Mn5CuF12 (Cmmm)

The starting structure is that of LiCu5F12 (Cmmm), with Cu replaced by Mn, and Li replaced by Cu.

Method
VASP relaxed the atoms and the lattice in PBE+U, with PBE PAW potentials (F, Mn_pv, Cu), a 520 eV cutoff, Gaussian smearing of 0.05 eV, U = 3.9 eV on Mn d and 5×5×2 k-points along the computed cell's own vectors. r2SCAN was run once at that geometry, with no U, from the same starting spins. The spins are collinear and spin–orbit coupling is left out, so no moment has an orbital part. An atom's moment is the part within a sphere round it, so the atoms' moments needn't add up to the cell's. In a test, such moments on V to Ni lay typically 0.2 to 0.4 μB from measured ordered moments. In a test, a search of spin orders like the one below ended with antiparallel spins for three in four known antiferromagnets, and with parallel ones for seven in eight ferromagnets.

Computing times, on virtual CPUs of a shared server
Method | k-points | Work | Runs | Total CPU time
PBE+U (VASP) | 5×5×2 | 1 cell of 18 atoms, relaxed | 10 | 3.7 h
r2SCAN (VASP) | 5×5×2 | 1 cell of 18 atoms, fixed geometry | 1 | 67 min
A total includes any relaxation, mostly from another method's geometry, and further runs for band edges, spin states, other properties or references, whose cells and meshes can differ.

In a metal, r2SCAN tends to overstate moments. The PBE+U formation energy is against the pure elements, each relaxed by the same method but with no U on Mn. It includes the fitted corrections of Wang et al. (2021) that the Materials Project uses: −0.462 eV for each F and −1.668 eV for each Mn. In a test on known compounds, such values lay typically 0.05 eV per atom from measured enthalpies, and over 0.18 in one case of ten. It doesn't show whether the crystal is stable against other compounds.

Results
Property | Method and value
Net spin moment of the 18-atom cell | PBE+U gives 4.00 μB, r2SCAN gives 3.99 μB
Formation energy | PBE+U gives −2.774 eV/atom
Volume | PBE+U gives 13.34 Å³ per atom

In PBE+U the state given has antiparallel spins that don't cancel, and no gap or one of under 0.1 eV. Its spins started with sizes of 5 μB on Mn and 1 μB on Cu. The crystal was first relaxed from a start with parallel spins, and two other patterns of signs were then tried at that geometry. The lower lay 34 meV per atom of Cu or Mn below the first state, so it was relaxed in its turn and is the one given. The first had parallel spins, with a net moment of 25.68 μB for this cell. An order that wasn't tried may lie lower. The relaxation kept the symmetry of the atoms and their starting spins. Any distortions of under 0.02 Å were then averaged out.

Structure
The crystal is orthorhombic (Cmmm). Its 18-atom cell in JSON:
{"lattice_angstrom": [[3.4797, -3.4614, 0.0], [3.4797, 3.4614, 0.0], [0.0, 0.0, 9.9685]], "species": ["F", "F", "F", "F", "F", "F", "F", "F", "F", "F", "F", "F", "Mn", "Mn", "Mn", "Mn", "Mn", "Cu"], "fractional": [[0.1945, 0.1945, 0.5], [0.1979, 0.1979, 0.1622], [0.1979, 0.1979, 0.8378], [0.6942, 0.3058, 0.3308], [0.6942, 0.3058, 0.6692], [0.7066, 0.2934, 0.0], [0.2934, 0.7066, 0.0], [0.3058, 0.6942, 0.3308], [0.3058, 0.6942, 0.6692], [0.8021, 0.8021, 0.1622], [0.8021, 0.8021, 0.8378], [0.8055, 0.8055, 0.5], [0.0, 0.0, 0.3296], [0.0, 0.0, 0.6704], [0.5, 0.5, 0.163], [0.5, 0.5, 0.5], [0.5, 0.5, 0.837], [0.0, 0.0, 0.0]]}

Spin moments in μB, in the same order of atoms:
PBE+U: −0.02 −0.03 −0.03 0.02 0.02 −0.01 −0.01 0.02 0.02 −0.03 −0.03 −0.02 −4.67 −4.67 4.63 4.67 4.63 −0.65
r2SCAN: −0.02 −0.01 −0.01 0.02 0.02 0.00 0.00 0.02 0.02 −0.01 −0.01 −0.02 −4.62 −4.62 4.56 4.62 4.56 −0.68